Trigonal MoW2B6 from first principles

This crystal was derived from MoB2 (P6/mmm) by replacing 66.7% of the Mo by W in an ordered pattern.

How was it computed?
r2SCAN: meta-GGA DFT (our DFT code), gave the structure
HSE06: hybrid DFT (our DFT code), relaxed for itself
PBEsol: plane-wave DFT (our DFT code), relaxed for itself

Computing times, on virtual CPUs of a shared AMD EPYC server
Method | k-points | One run
r2SCAN (our DFT code) | 8×8×8 | 34 s on 1 CPU
PBEsol (our DFT code) | 8×8×8 | 18 s on 1 CPU
r2SCAN+rVV10 (VASP) | 8×8×8 | not given
TM (VASP) | 8×8×8 | not given
HSE06 (our DFT code) | 8×8×8 | 44 s on 4 CPUs
HSE03 (our DFT code) | 8×8×8 | 42 s on 4 CPUs
RPA@r2SCAN (VASP) | n/a | not given
PBEsol+DMFT (w2dynamics) | 12×12×12 | not given
One run is the wall time to compute the 9-atom cell from scratch, at fixed geometry with those k-points, plus any analysis of its bands, orbitals and charges, which differs between methods. The RPA's time for a cell covers about twenty starts of its program, on the primitive cell and several k-meshes, which count as one run. DMFT's k-points and times are for primitive cells, which can have fewer atoms, and one run covers its bands and all the iterations of its loop.

A machine-learned potential finds that this structure, once disturbed, distorts and gains at least 5 meV per atom. r2SCAN: This metal's shear constants change too much with the k-mesh or smearing to give. HSE06 tends to make a metal's bands too wide and its moments too large, so a GGA is often nearer to measurement. The density of states is a broadened average over interpolated bands, and can be 20% or more from the value at the Fermi level itself. A review of the runs doubts the bulk modulus from r2SCAN (our DFT code), r2SCAN+rVV10 (VASP), TM (VASP), PBEsol (our DFT code), HSE06 (our DFT code), HSE03 (our DFT code) and RPA@r2SCAN (VASP), as the cell's symmetry or starting geometry may have kept it from a lower structure.

What does the calculation predict?
Method | Formation energy (eV/atom) | Volume per atom (Å³) | Bulk modulus (GPa) | Density of states within 0.4 eV of E_F (states/eV per atom)
r2SCAN | −0.133 | 8.75 | 321 | 0.42
HSE06 | −0.125 | 8.67 | 332 | 0.35
PBEsol | −0.211 | 8.67 | 328 | 0.44

It has no band gap in r2SCAN, and the states at the Fermi level are mainly W d, Mo d and B p. It has none in HSE06 or HSE03 either. The machine-learned potential PET-MAD-S 1.6 disagrees on the bulk modulus, giving 235 GPa. Dynamical mean-field theory (PBEsol+DMFT in w2dynamics; U = 3.2 eV and J = 0.53 eV on Mo d) describes the paramagnet at 600 K. Such results depend on U and J. The paramagnet is a Fermi liquid. It has a mass enhancement of 1.1 and no large unscreened d moment.

What is known of its stability?
At 0 K, PBEsol finds it unstable, with imaginary vibration at the zone centre (down to 92i cm⁻¹). The RPA's numerical error is about 5 meV per atom in a crystal with a clear gap and 15 in one without, or at times three times that, so it doesn't resolve smaller differences. In RPA@r2SCAN (VASP), at the r2SCAN geometry, this crystal's formation energy from the elements is −0.132 eV/atom.

Where are the atoms?
The crystal is trigonal (R-3m). Its primitive cell in POSCAR format:
MoW2B6
1.0
3.0241 0 3.3145
-1.5121 2.619 3.3145
-1.5121 -2.619 3.3145
B W Mo
6 2 1
Direct
0.1667 0.4972 0.8361
0.4972 0.8361 0.1667
0.8361 0.1667 0.4972
0.4972 0.1667 0.8361
0.8361 0.4972 0.1667
0.1667 0.8361 0.4972
0.9907 0.9907 0.9907
0.3426 0.3426 0.3426
0.6667 0.6667 0.6667